Relaxed structures: InCrO3

Films of InCrO3 with (100) faces were cut to different thicknesses. Each has the bulk's composition, and bare surfaces. The in-plane lattice was held at the bulk's, and all atoms relaxed.

InCrO3 (Pnma), spin-polarized, not the ground state, relaxed in HSE06:
{"group": "Pnma", "cell": {"a": 5.351, "b": 7.569, "c": 5.155}, "sites": [["Cr", "4a", 0, 0, 0], ["In", "4c", 0.0601, 0.25, 0.4792], ["O", "4c", 0.0589, 0.75, 0.1249], ["O", "8d", 0.1957, 0.5673, 0.6923]]}

InCrO3 (Pnma), spin-polarized, not the ground state, relaxed in r2SCAN:
{"group": "Pnma", "cell": {"a": 5.372, "b": 7.572, "c": 5.166}, "sites": [["Cr", "4a", 0, 0, 0], ["In", "4c", 0.0619, 0.25, 0.4789], ["O", "4c", 0.0576, 0.75, 0.1251], ["O", "8d", 0.1959, 0.5671, 0.6922]]}

The (100) surface of InCrO3 (Pnma), 5.4 Å film, spin-polarized, not the ground state, relaxed in HSE06:
20
Lattice="7.57 0 0 0 5.155 0 0 0 17.7898" pbc="T T F"
O 3.918 3.459 6.655
O 7.437 3.459 6.655
O 5.677 0.517 7.315
In 1.892 2.761 7.418
In 5.677 2.604 7.521
Cr 3.845 5.06 7.688
Cr 7.51 5.06 7.688
O 1.892 4.735 7.997
O 0.432 1.637 8.479
O 3.353 1.637 8.479
O 4.217 4.215 9.31
O 7.138 4.215 9.31
O 5.677 2.158 9.793
Cr 0.06 2.483 10.102
Cr 3.725 2.483 10.102
In 1.892 0.026 10.269
In 5.677 0.183 10.372
O 1.892 3.094 10.475
O 0.133 0.882 11.135
O 3.652 0.882 11.135

The (100) surface of InCrO3 (Pnma), 5.4 Å film, spin-polarized, not the ground state, relaxed in PBEsol:
20
Lattice="7.5427 0 0 0 5.1589 0 0 0 17.7898" pbc="T T F"
O 3.929 3.549 6.628
O 7.385 3.549 6.628
O 5.657 0.442 7.334
In 1.886 2.734 7.275
In 5.657 2.555 7.518
Cr 3.844 5.035 7.723
Cr 7.47 5.035 7.723
O 1.886 4.718 8.015
O 0.354 1.668 8.398
O 3.417 1.668 8.398
O 4.125 4.248 9.392
O 7.189 4.248 9.392
O 5.657 2.138 9.775
Cr 0.073 2.455 10.067
Cr 3.699 2.455 10.067
In 1.886 5.134 10.272
In 5.657 0.155 10.514
O 1.886 3.022 10.455
O 0.158 0.969 11.161
O 3.613 0.969 11.161

The (100) surface of InCrO3 (Pnma), 5.4 Å film, spin-polarized, not the ground state, relaxed in r2SCAN:
20
Lattice="7.572 0 0 0 5.1656 0 0 0 17.7898" pbc="T T F"
O 3.924 3.479 6.639
O 7.434 3.479 6.639
O 5.679 0.507 7.305
In 1.893 2.756 7.381
In 5.679 2.606 7.545
Cr 3.85 5.068 7.68
Cr 7.508 5.068 7.68
O 1.893 4.739 7.997
O 0.421 1.646 8.474
O 3.365 1.646 8.474
O 4.207 4.229 9.316
O 7.151 4.229 9.316
O 5.679 2.156 9.793
Cr 0.064 2.485 10.11
Cr 3.722 2.485 10.11
In 1.893 0.023 10.245
In 5.679 0.173 10.409
O 1.893 3.09 10.485
O 0.138 0.896 11.151
O 3.648 0.896 11.151

The (100) surface of InCrO3 (Pnma), 8.0 Å film, spin-polarized, not the ground state, relaxed in HSE06:
30
Lattice="7.57 0 0 0 5.155 0 0 0 20.4662" pbc="T T F"
O 3.952 3.309 6.704
O 7.403 3.309 6.704
O 5.677 0.449 7.229
In 1.892 2.621 7.455
In 5.677 2.495 7.637
Cr 3.878 4.98 7.611
Cr 7.477 4.98 7.611
O 1.892 4.651 7.773
O 0.5 1.512 8.616
O 3.285 1.512 8.616
O 4.234 4.199 9.257
O 7.121 4.199 9.257
In 1.892 0.107 9.887
O 5.677 1.95 9.895
Cr 0 2.577 10.233
Cr 3.785 2.577 10.233
O 1.892 3.205 10.571
In 5.677 5.048 10.579
O 0.449 0.956 11.209
O 3.336 0.956 11.209
O 4.285 3.643 11.85
O 7.07 3.643 11.85
O 5.677 0.504 12.693
In 1.892 2.66 12.83
Cr 0.093 0.175 12.855
Cr 3.692 0.175 12.855
In 5.677 2.534 13.011
O 1.892 4.706 13.238
O 0.167 1.846 13.762
O 3.618 1.846 13.762

The (100) surface of InCrO3 (Pnma), 8.0 Å film, spin-polarized, not the ground state, relaxed in PBEsol:
30
Lattice="7.5427 0 0 0 5.1589 0 0 0 20.4662" pbc="T T F"
O 3.978 3.35 6.682
O 7.335 3.35 6.682
O 5.657 0.41 7.24
In 1.886 2.564 7.369
Cr 3.872 4.954 7.602
Cr 7.442 4.954 7.602
In 5.657 2.473 7.678
O 1.886 4.622 7.748
O 0.472 1.514 8.616
O 3.3 1.514 8.616
O 4.197 4.204 9.265
O 7.117 4.204 9.265
In 1.886 0.098 9.859
O 5.657 1.971 9.898
Cr 0 2.579 10.233
Cr 3.771 2.579 10.233
O 1.886 3.188 10.568
In 5.657 5.061 10.607
O 0.426 0.955 11.201
O 3.345 0.955 11.201
O 4.243 3.645 11.851
O 7.071 3.645 11.851
O 5.657 0.537 12.718
In 1.886 2.686 12.789
Cr 0.101 0.204 12.864
Cr 3.671 0.204 12.864
In 5.657 2.595 13.097
O 1.886 4.749 13.226
O 0.207 1.809 13.784
O 3.564 1.809 13.784

The (100) surface of InCrO3 (Pnma), 8.0 Å film, spin-polarized, not the ground state, relaxed in r2SCAN:
30
Lattice="7.572 0 0 0 5.1656 0 0 0 20.4662" pbc="T T F"
O 3.961 3.317 6.687
O 7.397 3.317 6.687
O 5.679 0.441 7.218
In 1.893 2.61 7.423
Cr 3.881 4.983 7.593
Cr 7.477 4.983 7.593
In 5.679 2.496 7.658
O 1.893 4.652 7.759
O 0.493 1.515 8.615
O 3.293 1.515 8.615
O 4.232 4.208 9.252
O 7.126 4.208 9.252
In 1.893 0.108 9.873
O 5.679 1.955 9.897
Cr 0 2.583 10.233
Cr 3.786 2.583 10.233
O 1.893 3.21 10.57
In 5.679 5.058 10.594
O 0.446 0.958 11.214
O 3.34 0.958 11.214
O 4.279 3.651 11.851
O 7.079 3.651 11.851
O 5.679 0.514 12.707
In 1.893 2.67 12.808
Cr 0.095 0.183 12.873
Cr 3.691 0.183 12.873
In 5.679 2.556 13.043
O 1.893 4.725 13.249
O 0.175 1.849 13.78
O 3.611 1.849 13.78

The (100) surface of InCrO3 (Pnma), 10.7 Å film, spin-polarized, not the ground state, relaxed in HSE06:
40
Lattice="7.57 0 0 0 5.155 0 0 0 23.1426" pbc="T T F"
O 3.948 3.347 6.715
O 7.407 3.347 6.715
O 5.677 0.473 7.212
In 1.892 2.672 7.473
In 5.677 2.518 7.598
Cr 3.878 5.019 7.622
Cr 7.477 5.019 7.622
O 1.892 4.704 7.766
O 0.497 1.552 8.618
O 3.288 1.552 8.618
O 4.229 4.276 9.287
O 7.126 4.276 9.287
O 5.677 1.995 9.833
In 1.892 0.192 9.9
Cr 3.814 2.618 10.215
Cr 7.541 2.618 10.215
O 1.892 3.276 10.478
In 5.677 5.129 10.601
O 0.513 1.059 11.301
O 3.272 1.059 11.301
O 4.298 3.637 11.841
O 7.057 3.637 11.841
In 1.892 2.552 12.541
O 5.677 0.699 12.664
Cr 0.029 0.041 12.928
Cr 3.756 0.041 12.928
In 5.677 2.77 13.242
O 1.892 4.573 13.31
O 0.444 1.698 13.855
O 3.341 1.698 13.855
O 4.282 4.13 14.524
O 7.073 4.13 14.524
O 5.677 2.127 15.376
Cr 0.093 2.442 15.52
Cr 3.692 2.442 15.52
In 1.892 5.096 15.544
In 5.677 0.094 15.67
O 1.892 3.051 15.93
O 0.163 0.77 16.427
O 3.622 0.77 16.427

The (100) surface of InCrO3 (Pnma), 10.7 Å film, spin-polarized, not the ground state, relaxed in PBEsol:
40
Lattice="7.5427 0 0 0 5.1589 0 0 0 23.1426" pbc="T T F"
O 3.968 3.394 6.69
O 7.346 3.394 6.69
O 5.657 0.446 7.23
In 1.886 2.629 7.39
In 5.657 2.51 7.636
Cr 3.869 5.004 7.614
Cr 7.444 5.004 7.614
O 1.886 4.689 7.747
O 0.468 1.559 8.615
O 3.303 1.559 8.615
O 4.192 4.283 9.293
O 7.122 4.283 9.293
O 5.657 2.019 9.847
In 1.886 0.188 9.886
Cr 3.79 2.623 10.205
Cr 7.524 2.623 10.205
O 1.886 3.264 10.464
In 5.657 5.142 10.611
O 0.499 1.066 11.305
O 3.273 1.066 11.305
O 4.27 3.646 11.837
O 7.044 3.646 11.837
In 1.886 2.563 12.531
O 5.657 0.685 12.679
Cr 0.019 0.044 12.937
Cr 3.753 0.044 12.937
In 5.657 2.767 13.256
O 1.886 4.598 13.296
O 0.421 1.704 13.85
O 3.351 1.704 13.85
O 4.24 4.139 14.527
O 7.074 4.139 14.527
O 5.657 2.109 15.395
Cr 0.098 2.425 15.528
Cr 3.673 2.425 15.528
In 1.886 5.089 15.507
In 5.657 0.05 15.753
O 1.886 3.025 15.913
O 0.197 0.814 16.453
O 3.574 0.814 16.453

The (100) surface of InCrO3 (Pnma), 10.7 Å film, spin-polarized, not the ground state, relaxed in r2SCAN:
40
Lattice="7.572 0 0 0 5.1656 0 0 0 23.1426" pbc="T T F"
O 3.956 3.358 6.691
O 7.402 3.358 6.691
O 5.679 0.47 7.198
In 1.893 2.665 7.436
In 5.679 2.524 7.612
Cr 3.88 5.027 7.6
Cr 7.478 5.027 7.6
O 1.893 4.71 7.748
O 0.491 1.558 8.611
O 3.295 1.558 8.611
O 4.229 4.286 9.276
O 7.129 4.286 9.276
O 5.679 2 9.834
In 1.893 0.194 9.883
Cr 3.812 2.625 10.207
Cr 7.546 2.625 10.207
O 1.893 3.284 10.469
In 5.679 5.139 10.607
O 0.511 1.063 11.302
O 3.275 1.063 11.302
O 4.297 3.646 11.841
O 7.061 3.646 11.841
In 1.893 2.556 12.536
O 5.679 0.701 12.674
Cr 0.026 0.043 12.936
Cr 3.76 0.043 12.936
In 5.679 2.776 13.259
O 1.893 4.583 13.308
O 0.443 1.703 13.867
O 3.343 1.703 13.867
O 4.277 4.141 14.532
O 7.081 4.141 14.532
O 5.679 2.127 15.394
Cr 0.094 2.444 15.543
Cr 3.692 2.444 15.543
In 1.893 5.107 15.53
In 5.679 0.083 15.706
O 1.893 3.053 15.945
O 0.17 0.776 16.452
O 3.616 0.776 16.452
